Crystal record: Be3Hg3S4Se2 (P3m1)

Be3Hg3S4Se2 was modelled from Cd3Zn3S4Se2 (P3m1; itself made from ZnS by substitution) by replacing Zn by Hg, then replacing Cd by Be.

We optimised the atoms and lattice with plane-wave r2SCAN in our DFT code, keeping the symmetry. For comparison we relaxed it with the hybrid HSE06 (our DFT code) and PBEsol (our DFT code).

Computing times, on virtual CPUs of a shared AMD EPYC server
Method | k-points | One run
r2SCAN (our DFT code) | 7×7×1 | 40 s on 1 CPU
PBEsol (our DFT code) | 7×7×1 | 19 s on 1 CPU
r2SCAN+D3(BJ) (GPAW) | 7×7×1 | not given
HSE06 (our DFT code) | 4×4×1 | 74 s on 1 CPU
B3PW91 (VASP) | 4×4×1 | not given
One run is the wall time to compute the 12-atom cell from scratch, at fixed geometry with those k-points, plus any analysis of its bands, orbitals and charges, which differs between methods. Semilocal runs correct the energies, forces and stresses of HSE06 (our DFT code) and B3PW91 (VASP) for a coarse k-mesh, and a single run's time leaves them out.

A machine-learned potential finds that this structure, once disturbed, distorts and gains at least 9 meV per atom. Spin-orbit coupling is left out of the properties listed below, though the crystal holds Hg. The formation energy's elemental references include the S8 molecule. The HSE06 k-mesh is coarse, which can put its gap about 0.1 eV off.

Trigonal, P3m1 (No. 156), with a = 3.787 Å, c = 19.934 Å
S 1b (1/3, 2/3, 0.4834), 1c (2/3, 1/3, 0.6179), 1b (1/3, 2/3, 0.8062), 1c (2/3, 1/3, 0.9430)
Hg 1c (2/3, 1/3, 0.1582), 1b (1/3, 2/3, 0.3595), 1b (1/3, 2/3, 0.6821)
Se 1b (1/3, 2/3, 0.0850), 1c (2/3, 1/3, 0.2859)
Be 1b (1/3, 2/3, 0.9753), 1c (2/3, 1/3, 0.5147), 1c (2/3, 1/3, 0.8388)

At 0 K, r2SCAN finds a vibration that is very soft or unstable.

Band gap (eV): r2SCAN gives 0.00, HSE06 gives 0.52, PBEsol gives 0.00
Formation energy (eV/atom): r2SCAN gives −0.522, HSE06 gives −0.512, PBEsol gives −0.446
Volume per atom (Å³): r2SCAN gives 20.64, HSE06 gives 20.62, PBEsol gives 20.14
Harmonic-mean electron mass (m_e): HSE06 gives 0.133
Harmonic-mean hole mass (m_e): HSE06 gives 0.32

It has no band gap in r2SCAN. The hybrid B3PW91 in the program VASP disagrees on the band gap, giving 0.89 eV.